Sc4Zn3Ga (R-3m)

This crystal was modelled from Sc4Zn3Al (R-3m) by replacing Al by Ga.

Method
r2SCAN: meta-GGA DFT (our DFT code), gave the structure
PBEsol: plane-wave DFT (our DFT code), relaxed for itself

Computing times, on virtual CPUs of a shared AMD EPYC server
Method | k-points | One run
r2SCAN (our DFT code) | 10×10×10 | 86 s on 1 CPU
PBEsol (our DFT code) | 10×10×10 | 53 s on 1 CPU
revTPSS (VASP) | 10×10×10 | not given
HSE06 (our DFT code) | 8×8×8 | 1.7 min on 12 CPUs
One run is the wall time to compute the 8-atom cell from scratch, at fixed geometry with those k-points, plus any analysis of its bands, orbitals and charges, which differs between methods.

The resistivity is only the part that phonons cause in a perfect, ordered crystal, by the Boltzmann equation with harmonic phonons and no thermal expansion. In tests, half of 74 compounds measured 1.1 to 2 times r2SCAN's value, or 1.2 to 2.1 times PBEsol's, in part from their defects. A quarter measured more, carbides often several times as much, and a few about a third less than was computed. The mean over directions is the inverse of the mean conductivity, and is near a polycrystal's value.

Structure
The crystal is trigonal (R-3m). Its primitive cell in POSCAR format:
Sc4Zn3Ga
1.0
-4.7103 0 0
2.3551 -4.0792 0
2.3551 1.3597 7.6982
Ga Sc Zn
1 4 3
Direct
0 0.5 0.5
0.2496 0.1248 0.3744
0.7504 0.8752 0.6256
0.7498 0.3749 0.1247
0.2502 0.6251 0.8753
0 0 0
0.5042 0.2521 0.7563
0.4958 0.7479 0.2437

Properties
Property | Method and value
Formation energy (eV/atom) | r2SCAN gives −0.500, PBEsol gives −0.465
Volume per atom (Å³) | r2SCAN gives 18.49, PBEsol gives 18.01
Resistivity from phonons at 300 K (mean over directions), in μΩ cm | r2SCAN gives 26.2, PBEsol gives 32.3
Bulk modulus (GPa) | PBEsol gives 85

It has no band gap in r2SCAN, and the states at the Fermi level are mainly Sc d. It has none in HSE06 either.

Stability
At 0 K, r2SCAN finds no imaginary vibration in a supercell of 512 atoms.